Relaxed structures: LuSH

One point defect at a time was put into LuSH: H vacancy; S vacancy; H interstitial. The perfect cell has 24 atoms. Its lattice was held, and the atoms relaxed.

LuSH (P4/nmm), relaxed in r2SCAN:
{"group": "P4/nmm", "origin": 2, "cell": {"a": 3.636, "c": 6.505}, "sites": [["H", "2a", 0.25, 0.75, 0], ["Lu", "2c", 0.25, 0.25, 0.2137], ["S", "2c", 0.25, 0.25, 0.6537]]}

LuSH (P4/nmm), relaxed in r2SCAN+D3(BJ):
{"group": "P4/nmm", "origin": 2, "cell": {"a": 3.621, "c": 6.449}, "sites": [["H", "2a", 0.25, 0.75, 0], ["Lu", "2c", 0.25, 0.25, 0.2129], ["S", "2c", 0.25, 0.25, 0.6536]]}

A neutral H vacancy in LuSH (P4/nmm), 24-atom cell, spin-polarized, relaxed in r2SCAN:
{"group": "I-4m2", "cell": {"a": 7.273, "c": 13.01}, "sites": [["H", "2b", 0, 0, 0.5], ["H", "4f", 0, 0.5, 0.0022], ["H", "8g", 0.2462, 0.2462, 0.5], ["Lu", "8i", 0, 0.249, 0.6065], ["Lu", "8i", 0, 0.2549, 0.1077], ["S", "8i", 0, 0.2481, 0.3254], ["S", "8i", 0, 0.2488, 0.8319]]}

A neutral H vacancy in LuSH (P4/nmm), 24-atom cell, spin-polarized, relaxed in PBE:
{"group": "I-4m2", "cell": {"a": 7.294, "c": 13.05}, "sites": [["H", "2b", 0, 0, 0.5], ["H", "4f", 0, 0.5, 0.0019], ["H", "8g", 0.2464, 0.2464, 0.5], ["Lu", "8i", 0, 0.2491, 0.6063], ["Lu", "8i", 0, 0.2549, 0.1075], ["S", "8i", 0, 0.2482, 0.3249], ["S", "8i", 0, 0.2487, 0.8314]]}

A neutral H vacancy in LuSH (P4/nmm), 24-atom cell, spin-polarized, relaxed in r2SCAN+D3(BJ):
{"group": "I-4m2", "cell": {"a": 7.242, "c": 12.899}, "sites": [["H", "2b", 0, 0, 0.5], ["H", "4f", 0, 0.5, 0.0019], ["H", "8g", 0.2461, 0.2461, 0.5], ["Lu", "8i", 0, 0.2489, 0.6063], ["Lu", "8i", 0, 0.2548, 0.1069], ["S", "8i", 0, 0.2483, 0.3253], ["S", "8i", 0, 0.2487, 0.832]]}

A neutral S vacancy in LuSH (P4/nmm), 24-atom cell, spin-polarized, relaxed in r2SCAN:
{"group": "I4mm", "cell": {"a": 7.273, "c": 13.01}, "sites": [["H", "8d", 0, 0.2467, 0.4983], ["H", "8d", 0, 0.2498, 0.9993], ["Lu", "2a", 0, 0, 0.1034], ["Lu", "2a", 0, 0, 0.603], ["Lu", "4b", 0, 0.5, 0.1093], ["Lu", "8c", 0.2491, 0.2491, 0.8933], ["S", "2a", 0, 0, 0.8259], ["S", "4b", 0, 0.5, 0.328], ["S", "8c", 0.2452, 0.2452, 0.1758]]}

A neutral S vacancy in LuSH (P4/nmm), 24-atom cell, spin-polarized, relaxed in PBE:
{"group": "I4mm", "cell": {"a": 7.294, "c": 13.05}, "sites": [["H", "8d", 0, 0.2468, 0.4981], ["H", "8d", 0, 0.2494, 0.9994], ["Lu", "2a", 0, 0, 0.104], ["Lu", "2a", 0, 0, 0.603], ["Lu", "4b", 0, 0.5, 0.1088], ["Lu", "8c", 0.2489, 0.2489, 0.8936], ["S", "2a", 0, 0, 0.8253], ["S", "4b", 0, 0.5, 0.3274], ["S", "8c", 0.2455, 0.2455, 0.1762]]}

A neutral S vacancy in LuSH (P4/nmm), 24-atom cell, spin-polarized, relaxed in r2SCAN+D3(BJ):
{"group": "I4mm", "cell": {"a": 7.242, "c": 12.899}, "sites": [["H", "8d", 0, 0.2464, 0.4982], ["H", "8d", 0, 0.25, 0.9994], ["Lu", "2a", 0, 0, 0.1036], ["Lu", "2a", 0, 0, 0.6032], ["Lu", "4b", 0, 0.5, 0.1085], ["Lu", "8c", 0.2495, 0.2495, 0.8935], ["S", "2a", 0, 0, 0.8261], ["S", "4b", 0, 0.5, 0.3278], ["S", "8c", 0.2453, 0.2453, 0.1758]]}

A neutral H interstitial in LuSH (P4/nmm), 24-atom cell, relaxed in r2SCAN:
{"group": "C2/m", "cell": {"a": 10.286, "b": 10.286, "c": 8.292, "beta": 128.33}, "sites": [["H", "2b", 0, 0.5, 0], ["H", "4h", 0, 0.1251, 0.5], ["H", "4h", 0, 0.379, 0.5], ["H", "8j", 0.2473, 0.1243, 0.4963], ["Lu", "4i", 0.2182, 0, 0.6959], ["Lu", "4i", 0.2376, 0.5, 0.7199], ["Lu", "8j", 0.018, 0.2487, 0.2829], ["S", "4i", 0.0398, 0.5, 0.8417], ["S", "4i", 0.049, 0, 0.8451], ["S", "8j", 0.2041, 0.252, 0.1561]]}

A neutral H interstitial in LuSH (P4/nmm), 24-atom cell, relaxed in PBE:
{"group": "C2/m", "cell": {"a": 10.315, "b": 10.315, "c": 8.317, "beta": 128.33}, "sites": [["H", "2c", 0, 0, 0.5], ["H", "4g", 0, 0.1255, 0], ["H", "4g", 0, 0.3789, 0], ["H", "8j", 0.249, 0.3756, 0.9965], ["Lu", "4i", 0.0182, 0.5, 0.7808], ["Lu", "4i", 0.0221, 0, 0.8039], ["Lu", "8j", 0.2346, 0.2487, 0.2163], ["S", "4i", 0.1986, 0, 0.6581], ["S", "4i", 0.2035, 0.5, 0.6542], ["S", "8j", 0.0485, 0.248, 0.345]]}

A neutral H interstitial in LuSH (P4/nmm), 24-atom cell, relaxed in r2SCAN+D3(BJ):
{"group": "C2/m", "cell": {"a": 10.241, "b": 10.241, "c": 8.235, "beta": 128.45}, "sites": [["H", "2b", 0, 0.5, 0], ["H", "4h", 0, 0.1255, 0.5], ["H", "4h", 0, 0.3791, 0.5], ["H", "8j", 0.2478, 0.1243, 0.4966], ["Lu", "4i", 0.2183, 0, 0.6957], ["Lu", "4i", 0.2372, 0.5, 0.7192], ["Lu", "8j", 0.0184, 0.2488, 0.2841], ["S", "4i", 0.0406, 0.5, 0.8418], ["S", "4i", 0.0488, 0, 0.8448], ["S", "8j", 0.2039, 0.252, 0.1559]]}
